Tetragonal Mn2GaAlIn2 from first principles

This crystal was modelled from Mn2GaAlSn2 (P4mm; itself made from MnAlGe by substitution) by replacing Sn by In.

How was it computed?
VASP relaxed the cell in r2SCAN, with PBE PAW potentials (Al, Mn_pv, Ga_d, In_d), a 500 eV cutoff, Gaussian smearing of 0.1 eV. A copy was also relaxed with PBEsol (VASP) and the machine-learned potential MACE-MPA-0.

Computing times, on virtual CPUs of a shared Intel Xeon server
Method | k-points | One run
r2SCAN (VASP) | 10×10×7 | 4.1 min on 4 CPUs
PBEsol (VASP) | 10×10×7 | 2.9 min on 2 CPUs
SCAN (VASP) | 10×10×7 | 39 min on 2 CPUs
MACE-MPA-0 | n/a | under 1 s on 1 CPU
One run is the wall time to compute the 6-atom cell from scratch, at fixed geometry with those k-points, plus any analysis of its bands, orbitals and charges, which differs between methods.

r2SCAN tends to overstate a metal's moments. The formation energy's elemental references include antiferromagnetic fcc Mn. Bulk Mn2GaAlIn2 was computed with parallel spins. At its relaxed geometry under PBEsol, the lower of two antiparallel starts ends about 35 meV per magnetic atom lower, so the moment, gap and stability given are not the ground state's. That test may not hold for r2SCAN, which finds much larger moments.

Where are the atoms?
The crystal is tetragonal (P4mm). Its primitive cell in fractional coordinates:
a, b, c = 4.185, 4.185, 6.368 Å; α, β, γ = 90°, 90°, 90°
Al 0.5 0.5 0.7434
Mn 0.5 0 0
Mn 0 0.5 0
Ga 0 0 0.2561
In 0.5 0.5 0.3132
In 0 0 0.6873

What does the calculation predict?
Formation energy (eV/atom): r2SCAN gives −0.086, PBEsol gives 0.008, MACE-MPA-0 gives 0.016
Spin moment per atom (μB): r2SCAN gives 1.14, PBEsol gives 0.71
Volume per atom (Å³): r2SCAN gives 18.59, PBEsol gives 16.71, MACE-MPA-0 gives 18.04
Bulk modulus (GPa): MACE-MPA-0 gives 64

It has no band gap in r2SCAN.

What is known of its stability?
At 0 K, MACE-MPA-0 finds no imaginary vibration in a supercell of 48 atoms.